Monoclinic TaW3S5Te3 from first principles

The starting structure is that of WS2 (P6_3/mmc), with 1/4 of the W replaced by Ta and 3/8 of the S replaced by Te in one ordered arrangement.

We optimised the atoms and lattice with plane-wave r2SCAN+D3(BJ) in VASP, keeping the symmetry. We then ran the hybrid HSE06+D3(BJ) (VASP) on the result.

Computing times, on virtual CPUs of a shared AMD EPYC server
Method | k-points | One run
r2SCAN+D3(BJ) (VASP) | 6×10×3 | not given
r2SCAN+D3(BJ) (GPAW) | 6×10×3 | 7.4 min on 8 CPUs
MS-B86bl (VASP) | 6×10×3 | not given
HSE06+D3(BJ) (VASP) | 6×10×4 | not given
One run is the wall time to compute the 12-atom cell from scratch, at fixed geometry with those k-points, plus any analysis of its bands, orbitals and charges, which differs between methods. HSE06+D3(BJ) (VASP) takes its exact exchange from every second k-point along each axis.

The formation energy's elemental references include the S8 molecule. HSE06+D3(BJ) tends to make a metal's bands too wide and its moments too large, so a GGA is often nearer to measurement. The density of states is a broadened average over interpolated bands, and can be 20% or more from the value at the Fermi level itself.

Property | Method and value
Formation energy (eV/atom) | r2SCAN+D3(BJ) gives −0.691
Volume per atom (Å³) | r2SCAN+D3(BJ) gives 21.02
Density of states within 0.4 eV of E_F (states/eV per atom) | r2SCAN+D3(BJ) gives 0.36, HSE06+D3(BJ) gives 0.27

It has no band gap in r2SCAN+D3(BJ), and the states at the Fermi level are mainly W d and Ta d. It has none in HSE06+D3(BJ) either.

The crystal is monoclinic (Pm). Its primitive cell in extended XYZ format, in Å:
12
Lattice="5.7446 0 0.1315 0 3.303 0 0.3082 0 13.3009" pbc="T T T"
S 1.907 0 11.405
S 1.191 1.652 4.96
S 4.844 1.652 8.568
S 4.166 0 2.047
S 4.119 0 5.103
Te 1.979 0 8.023
Te 1.247 1.652 1.472
Te 4.759 1.652 11.98
Ta 2.244 0 3.53
W 0.968 1.652 9.94
W 5.042 1.652 3.565
W 3.851 0 10.002